Relaxed structures: La2AuAg3

In La2AuAg3, a fraction x of the Ag atoms was replaced by Zn. Every composition used one cell of 12 atoms with 6 of these sites, and the atoms and the lattice relaxed.

La2AuAg3 (Pmm2), relaxed in r2SCAN:
{"group": "Pmm2", "cell": {"a": 3.758, "b": 4.778, "c": 8.249}, "sites": [["Ag", "1c", 0.5, 0, 0.3278], ["Ag", "1c", 0.5, 0, 0.6594], ["Ag", "1d", 0.5, 0.5, 0.8205], ["Au", "1d", 0.5, 0.5, 0.1563], ["La", "1a", 0, 0, 0.0007], ["La", "1b", 0, 0.5, 0.4805]]}

La2AuAg3 (Pmm2), relaxed in PBEsol:
{"group": "Pmm2", "cell": {"a": 3.643, "b": 4.739, "c": 8.185}, "sites": [["Ag", "1c", 0.5, 0, 0.3273], ["Ag", "1c", 0.5, 0, 0.6591], ["Ag", "1d", 0.5, 0.5, 0.821], ["Au", "1d", 0.5, 0.5, 0.1565], ["La", "1a", 0, 0, 0.9995], ["La", "1b", 0, 0.5, 0.4818]]}

La2AuAg3 (Pmm2), relaxed in HSE06:
{"group": "Pmm2", "cell": {"a": 3.764, "b": 4.823, "c": 8.285}, "sites": [["Ag", "1c", 0.5, 0, 0.3266], ["Ag", "1c", 0.5, 0, 0.6593], ["Ag", "1d", 0.5, 0.5, 0.8212], ["Au", "1d", 0.5, 0.5, 0.1573], ["La", "1a", 0, 0, 0.0026], ["La", "1b", 0, 0.5, 0.4781]]}

La2AuAg3 (Pmm2), relaxed in HSE03:
{"group": "Pmm2", "cell": {"a": 3.768, "b": 4.82, "c": 8.293}, "sites": [["Ag", "1a", 0, 0, 0.3268], ["Ag", "1a", 0, 0, 0.6592], ["Ag", "1b", 0, 0.5, 0.8213], ["Au", "1b", 0, 0.5, 0.1572], ["La", "1c", 0.5, 0, 0.0023], ["La", "1d", 0.5, 0.5, 0.4784]]}

La2AuZnAg2 (Cm), relaxed in PBEsol:
{"group": "Cm", "cell": {"a": 9.367, "b": 7.229, "c": 9.366, "beta": 119.92}, "sites": [["Ag", "2a", 0.0682, 0.5, 0.6528], ["Ag", "2a", 0.0906, 0, 0.6641], ["Ag", "2a", 0.4087, 0.5, 0.8209], ["Ag", "2a", 0.4105, 0.5, 0.3253], ["Au", "2a", 0.0659, 0.5, 0.1506], ["Au", "2a", 0.0916, 0, 0.1632], ["La", "4b", 0.2412, 0.2519, 0.483], ["La", "4b", 0.2487, 0.2525, 0.998], ["Zn", "2a", 0.414, 0, 0.8244], ["Zn", "2a", 0.4158, 0, 0.3271]]}

La2AuZnAg2 (Cm), relaxed in HSE06:
{"group": "Cm", "cell": {"a": 9.519, "b": 7.431, "c": 9.523, "beta": 119.8}, "sites": [["Ag", "2a", 0.068, 0.5, 0.6523], ["Ag", "2a", 0.0904, 0, 0.6637], ["Ag", "2a", 0.409, 0.5, 0.8218], ["Ag", "2a", 0.41, 0.5, 0.3246], ["Au", "2a", 0.0661, 0.5, 0.151], ["Au", "2a", 0.092, 0, 0.1637], ["La", "4b", 0.2392, 0.2518, 0.4791], ["La", "4b", 0.2502, 0.2523, 0.0013], ["Zn", "2a", 0.4151, 0, 0.8263], ["Zn", "2a", 0.4157, 0, 0.3261]]}

La2AuZnAg2 (Cm), relaxed in HSE03:
{"group": "Cm", "cell": {"a": 9.521, "b": 7.45, "c": 9.522, "beta": 119.85}, "sites": [["Ag", "2a", 0.0682, 0.5, 0.6525], ["Ag", "2a", 0.0904, 0, 0.6639], ["Ag", "2a", 0.409, 0.5, 0.8217], ["Ag", "2a", 0.4101, 0.5, 0.3248], ["Au", "2a", 0.066, 0.5, 0.1509], ["Au", "2a", 0.092, 0, 0.1636], ["La", "4b", 0.2395, 0.2517, 0.4796], ["La", "4b", 0.25, 0.2522, 0.0008], ["Zn", "2a", 0.4149, 0, 0.8259], ["Zn", "2a", 0.4157, 0, 0.3262]]}

La4Au2Zn3Ag3 (Fmm2), relaxed in PBEsol:
{"group": "Fmm2", "cell": {"a": 7.221, "b": 9.288, "c": 16.196}, "sites": [["Ag", "4a", 0, 0, 0.0885], ["Ag", "8c", 0, 0.2418, 0.6734], ["Au", "4a", 0, 0, 0.4223], ["Au", "4a", 0, 0, 0.9161], ["La", "8b", 0.25, 0.25, 0.0009], ["La", "8d", 0.2475, 0, 0.258], ["Zn", "4a", 0, 0, 0.5871], ["Zn", "8c", 0, 0.2481, 0.338]]}

La4Au2Zn3Ag3 (Fmm2), relaxed in HSE06:
{"group": "Fmm2", "cell": {"a": 7.423, "b": 9.416, "c": 16.525}, "sites": [["Ag", "4a", 0, 0, 0.0879], ["Ag", "8c", 0, 0.2417, 0.6737], ["Au", "4a", 0, 0, 0.4223], ["Au", "4a", 0, 0, 0.9159], ["La", "8b", 0.25, 0.25, 0.4994], ["La", "8d", 0.2476, 0, 0.2597], ["Zn", "4a", 0, 0, 0.5861], ["Zn", "8c", 0, 0.2478, 0.3384]]}

La4Au2Zn3Ag3 (Fmm2), relaxed in HSE03:
{"group": "Fmm2", "cell": {"a": 7.457, "b": 9.427, "c": 16.485}, "sites": [["Ag", "4a", 0, 0, 0.0881], ["Ag", "8c", 0, 0.2417, 0.6736], ["Au", "4a", 0, 0, 0.4222], ["Au", "4a", 0, 0, 0.9159], ["La", "8b", 0.25, 0.25, 0.4996], ["La", "8d", 0.2477, 0, 0.2596], ["Zn", "4a", 0, 0, 0.5863], ["Zn", "8c", 0, 0.2478, 0.3384]]}

La4Au2Zn5Ag (Fmm2), relaxed in PBEsol:
{"group": "Fmm2", "cell": {"a": 7.257, "b": 9.224, "c": 15.932}, "sites": [["Ag", "4a", 0, 0, 0.9198], ["Au", "8c", 0, 0.249, 0.6722], ["La", "8b", 0.25, 0.25, 0.0074], ["La", "8d", 0.2475, 0, 0.7517], ["Zn", "4a", 0, 0, 0.0874], ["Zn", "4a", 0, 0, 0.4208], ["Zn", "4a", 0, 0, 0.5838], ["Zn", "8c", 0, 0.2443, 0.3403]]}

La4Au2Zn5Ag (Fmm2), relaxed in HSE06:
{"group": "Fmm2", "cell": {"a": 7.46, "b": 9.404, "c": 16.188}, "sites": [["Ag", "4a", 0, 0, 0.9199], ["Au", "8c", 0, 0.2488, 0.6718], ["La", "8b", 0.25, 0.25, 0.0087], ["La", "8d", 0.2478, 0, 0.7507], ["Zn", "4a", 0, 0, 0.0878], ["Zn", "4a", 0, 0, 0.4209], ["Zn", "4a", 0, 0, 0.5843], ["Zn", "8c", 0, 0.2446, 0.3397]]}

La4Au2Zn5Ag (Fmm2), relaxed in HSE03:
{"group": "Fmm2", "cell": {"a": 7.489, "b": 9.394, "c": 16.187}, "sites": [["Ag", "4a", 0, 0, 0.9198], ["Au", "8c", 0, 0.2488, 0.6719], ["La", "8b", 0.25, 0.25, 0.0086], ["La", "8d", 0.2477, 0, 0.7508], ["Zn", "4a", 0, 0, 0.0878], ["Zn", "4a", 0, 0, 0.4209], ["Zn", "4a", 0, 0, 0.5843], ["Zn", "8c", 0, 0.2445, 0.3398]]}

La2AuZn3 (Pmm2), relaxed in r2SCAN:
{"group": "Pmm2", "cell": {"a": 3.783, "b": 4.577, "c": 8.008}, "sites": [["Au", "1b", 0, 0.5, 0.1538], ["La", "1c", 0.5, 0, 0.997], ["La", "1d", 0.5, 0.5, 0.4854], ["Zn", "1a", 0, 0, 0.3334], ["Zn", "1a", 0, 0, 0.6599], ["Zn", "1b", 0, 0.5, 0.8157]]}

La2AuZn3 (Pmm2), relaxed in PBEsol:
{"group": "Pmm2", "cell": {"a": 3.644, "b": 4.566, "c": 7.951}, "sites": [["Au", "1d", 0.5, 0.5, 0.1542], ["La", "1a", 0, 0, 0.9968], ["La", "1b", 0, 0.5, 0.4857], ["Zn", "1c", 0.5, 0, 0.3326], ["Zn", "1c", 0.5, 0, 0.6595], ["Zn", "1d", 0.5, 0.5, 0.8164]]}

La2AuZn3 (Pmm2), relaxed in HSE06:
{"group": "Pmm2", "cell": {"a": 3.745, "b": 4.649, "c": 8.095}, "sites": [["Au", "1b", 0, 0.5, 0.1547], ["La", "1c", 0.5, 0, 0.9991], ["La", "1d", 0.5, 0.5, 0.4828], ["Zn", "1a", 0, 0, 0.3315], ["Zn", "1a", 0, 0, 0.6597], ["Zn", "1b", 0, 0.5, 0.8173]]}

La2AuZn3 (Pmm2), relaxed in HSE03:
{"group": "Pmm2", "cell": {"a": 3.758, "b": 4.642, "c": 8.101}, "sites": [["Au", "1b", 0, 0.5, 0.1542], ["La", "1c", 0.5, 0, 0.9989], ["La", "1d", 0.5, 0.5, 0.4835], ["Zn", "1a", 0, 0, 0.3317], ["Zn", "1a", 0, 0, 0.6598], ["Zn", "1b", 0, 0.5, 0.8171]]}
